Crystal record: Zr4NiPd3Sb4 (Fmm2)

Zr4NiPd3Sb4 was derived from ZrNiBi (Pmma) by replacing 75% of the Ni by Pd in an ordered pattern, then replacing Bi by Sb.

The geometry is from r2SCAN+rVV10 (VASP, 450 eV cutoff) under symmetry constraints.

Computing times, on virtual CPUs of a shared AMD EPYC server
Method | k-points | One run
r2SCAN+rVV10 (VASP) | 6×6×6 | not given
PBEsol+DMFT (w2dynamics) | 8×8×8 | 25 min on 16 CPUs
One run is the wall time to compute the 12-atom cell from scratch, at fixed geometry with those k-points, plus any analysis of its bands, orbitals and charges, which differs between methods. DMFT's k-points and times are for primitive cells, which can have fewer atoms, and one run covers its bands and all the iterations of its loop.

The properties listed below are for a state with no moment on Ni. The density of states is a broadened average over interpolated bands, and can be 20% or more from the value at the Fermi level itself.

data_Zr4NiPd3Sb4
_symmetry_space_group_name_H-M 'Fmm2'
_symmetry_Int_Tables_number 42
_cell_length_a 6.292
_cell_length_b 8.489
_cell_length_c 19.998
_cell_angle_alpha 90
_cell_angle_beta 90
_cell_angle_gamma 90
loop_
_atom_site_label
_atom_site_fract_x
_atom_site_fract_y
_atom_site_fract_z
Pd1 0 0 0.5884
Ni1 0 0 0.086
Pd2 0 0.24 0.1604
Zr1 0.2504 0 0.2124
Zr2 0.25 0.25 0.0384
Sb1 0 0 0.4512
Sb2 0 0 0.9563
Sb3 0 0.2508 0.2979

Method | Formation energy (eV/atom) | Volume per atom (Å³) | Density of states within 0.4 eV of E_F (states/eV per atom)
r2SCAN+rVV10 | −0.516 | 22.25 | 0.73

It has no band gap in r2SCAN+rVV10. Dynamical mean-field theory (PBEsol+DMFT in w2dynamics; U = 8.5 eV and J = 0.93 eV on Ni d; U = 5.1 eV and J = 0.7 eV on Pd d; a static U of 2 eV on Sb p) describes the paramagnet at 600 K. Such results depend on U and J, and some true Mott insulators stay metals. The paramagnet is a Fermi liquid. It has a mass enhancement of 1.0 and no large unscreened d moment.